Relaxed structures: Pt2Te

In Pt2Te, every Pt atom was replaced by Pd or Sn. Each began in the structure of Pt2Te, and the atoms and the lattice relaxed within its symmetry.

Pt2Te (P63/mmc), relaxed in r2SCAN-L (VASP):
{"group": "P6_3/mmc", "cell": {"a": 3.943, "c": 8.915}, "sites": [["Pt", "4f", "1/3", "2/3", 0.084], ["Te", "2b", 0, 0, 0.25]]}

Pt2Te (P63/mmc), relaxed in rev-vdW-DF2 (CP2K):
{"group": "P6_3/mmc", "cell": {"a": 3.987, "c": 8.788}, "sites": [["Pt", "4f", "1/3", "2/3", 0.0819], ["Te", "2b", 0, 0, 0.25]]}

Pd2Te (P63/mmc), relaxed in r2SCAN+SOC (our DFT code):
{"group": "P6_3/mmc", "cell": {"a": 3.956, "c": 8.638}, "sites": [["Pd", "4f", "1/3", "2/3", 0.0837], ["Te", "2b", 0, 0, 0.25]]}

Pd2Te (P63/mmc), relaxed in r2SCAN-L (VASP):
{"group": "P6_3/mmc", "cell": {"a": 3.98, "c": 8.703}, "sites": [["Pd", "4f", "1/3", "2/3", 0.0837], ["Te", "2b", 0, 0, 0.25]]}

Pd2Te (P63/mmc), relaxed in HSE06 (our DFT code):
{"group": "P6_3/mmc", "cell": {"a": 3.934, "c": 8.63}, "sites": [["Pd", "4f", "1/3", "2/3", 0.0853], ["Te", "2b", 0, 0, 0.25]]}

Pd2Te (P63/mmc), relaxed in rev-vdW-DF2 (CP2K):
{"group": "P6_3/mmc", "cell": {"a": 4.028, "c": 8.586}, "sites": [["Pd", "4f", "1/3", "2/3", 0.0813], ["Te", "2b", 0, 0, 0.25]]}

Sn2Te (P63/mmc), unstable to distortion according to a learned potential, relaxed in r2SCAN (our DFT code):
{"group": "P6_3/mmc", "cell": {"a": 4.908, "c": 8.774}, "sites": [["Sn", "4f", "1/3", "2/3", 0.0708], ["Te", "2b", 0, 0, 0.25]]}

Sn2Te (P63/mmc), unstable to distortion according to a learned potential, relaxed in PBEsol (our DFT code):
{"group": "P6_3/mmc", "cell": {"a": 4.877, "c": 8.548}, "sites": [["Sn", "4f", "1/3", "2/3", 0.0686], ["Te", "2b", 0, 0, 0.25]]}

Sn2Te (P63/mmc), unstable to distortion according to a learned potential, relaxed in r2SCAN+SOC (our DFT code):
{"group": "P6_3/mmc", "cell": {"a": 4.909, "c": 8.781}, "sites": [["Sn", "4f", "1/3", "2/3", 0.0708], ["Te", "2b", 0, 0, 0.25]]}

Sn2Te (P63/mmc), unstable to distortion according to a learned potential, relaxed in r2SCAN-L (VASP):
{"group": "P6_3/mmc", "cell": {"a": 4.94, "c": 8.775}, "sites": [["Sn", "4f", "1/3", "2/3", 0.0716], ["Te", "2b", 0, 0, 0.25]]}

Sn2Te (P63/mmc), unstable to distortion according to a learned potential, relaxed in HSE06 (our DFT code):
{"group": "P6_3/mmc", "cell": {"a": 4.873, "c": 8.754}, "sites": [["Sn", "4f", "1/3", "2/3", 0.0688], ["Te", "2b", 0, 0, 0.25]]}

Sn2Te (P63/mmc), unstable to distortion according to a learned potential, relaxed in rev-vdW-DF2 (CP2K):
{"group": "P6_3/mmc", "cell": {"a": 5.013, "c": 8.888}, "sites": [["Sn", "4f", "1/3", "2/3", 0.0688], ["Te", "2b", 0, 0, 0.25]]}

Sn2Te (P63/mmc), held on the lattice of Pt2Te, relaxed in r2SCAN (our DFT code):
{"group": "P6_3/mmc", "cell": {"a": 3.918, "c": 8.829}, "sites": [["Sn", "4f", "1/3", "2/3", 0.0701], ["Te", "2b", 0, 0, 0.25]]}

Sn2Te (P63/mmc), held on the lattice of Pt2Te, relaxed in PBEsol (our DFT code):
{"group": "P6_3/mmc", "cell": {"a": 3.913, "c": 8.676}, "sites": [["Sn", "4f", "1/3", "2/3", 0.0708], ["Te", "2b", 0, 0, 0.25]]}

Sn2Te (P63/mmc), held on the lattice of Pt2Te, relaxed in r2SCAN+SOC (our DFT code):
{"group": "P6_3/mmc", "cell": {"a": 3.925, "c": 8.79}, "sites": [["Sn", "4f", "1/3", "2/3", 0.0699], ["Te", "2b", 0, 0, 0.25]]}

Sn2Te (P63/mmc), held on the lattice of Pt2Te, relaxed in r2SCAN-L (VASP):
{"group": "P6_3/mmc", "cell": {"a": 3.944, "c": 8.911}, "sites": [["Sn", "4f", "1/3", "2/3", 0.0701], ["Te", "2b", 0, 0, 0.25]]}

Sn2Te (P63/mmc), held on the lattice of Pt2Te, relaxed in HSE06 (our DFT code):
{"group": "P6_3/mmc", "cell": {"a": 3.894, "c": 8.793}, "sites": [["Sn", "4f", "1/3", "2/3", 0.0714], ["Te", "2b", 0, 0, 0.25]]}

Sn2Te (P63/mmc), held on the lattice of Pt2Te, relaxed in rev-vdW-DF2 (CP2K):
{"group": "P6_3/mmc", "cell": {"a": 3.986, "c": 8.792}, "sites": [["Sn", "4f", "1/3", "2/3", 0.0673], ["Te", "2b", 0, 0, 0.25]]}
